Crystal record: Sc4Co6InGa (P-3m1)

Sc4Co6InGa was modelled from Sc2Co3Ga (P63/mmc) by replacing 50% of the Ga by In in an ordered pattern.

PBEsol: plane-wave DFT, gave the structure
HSE06: hybrid DFT, relaxed for itself
PET-OMat-S: machine-learned potential, relaxed for itself

Computing times, on virtual CPUs of a shared AMD EPYC server
Method | k-points | One run
PBEsol | 7×7×4 | 84 s on 1 CPU
r2SCAN | 7×7×4 | 74 s on 1 CPU
HSE06 | 7×7×4 | 80 s on 16 CPUs
PET-OMat-S | n/a | under 1 s on 1 CPU
PBEsol+DMFT (w2dynamics) | 8×8×4 | not given
One run is the wall time to compute the 12-atom cell from scratch, at fixed geometry with those k-points, plus any analysis of its bands, orbitals and charges, which differs between methods. DMFT's k-points and times are for primitive cells, which can have fewer atoms, and one run covers its bands and all the iterations of its loop.

HSE06 tends to make a metal's bands too wide and its moments too large, so a GGA is often nearer to measurement. The density of states is a broadened average over interpolated bands, and can be 20% or more from the value at the Fermi level itself. The spins were started parallel, and another order may lie lower.

The crystal is trigonal, P-3m1 (No. 164), with a = 5.032 Å, c = 7.798 Å. Its sites are Sc 2d (1/3, 2/3, 0.069), 2d (1/3, 2/3, 0.434); Co 6i (0.3576, 0.1788, 0.259); In 1a (0, 0, 0); Ga 1b (0, 0, 1/2).

Formation energy (eV/atom): PBEsol gives −0.370, PET-OMat-S gives −0.337
Spin moment per atom (μB): PBEsol gives 0.14, HSE06 gives 0.66
Volume per atom (Å³): PBEsol gives 14.25, PET-OMat-S gives 14.94
Bulk modulus (GPa): PBEsol gives 139, PET-OMat-S gives 117
Density of states within 0.4 eV of E_F (states/eV per atom): PBEsol gives 1.15, HSE06 gives 0.44
Shear modulus (GPa): PBEsol gives 45, PET-OMat-S gives 32

It has no band gap in PBEsol, and the states at the Fermi level are mainly Co d. It has none in HSE06 either. With 9×9×5 k-points in place of 7×7×4, PBEsol converged to another spin state. The hybrid HISS in a DFT program has no result, as it relaxes the crystal to another structure. Dynamical mean-field theory (PBEsol+DMFT in w2dynamics; U = 7.3 eV and J = 0.88 eV on Co d) describes the paramagnet at 600 K. Such results depend on U and J. The paramagnet is a Fermi liquid. It has a mass enhancement of 1.5 and no large unscreened d moment.

At 0 K, PBEsol finds no imaginary vibration at the zone centre. Its PBEsol energy of mixing from Sc2Co3Ga and Sc2Co3In in the P63/mmc structure is +8 meV/atom.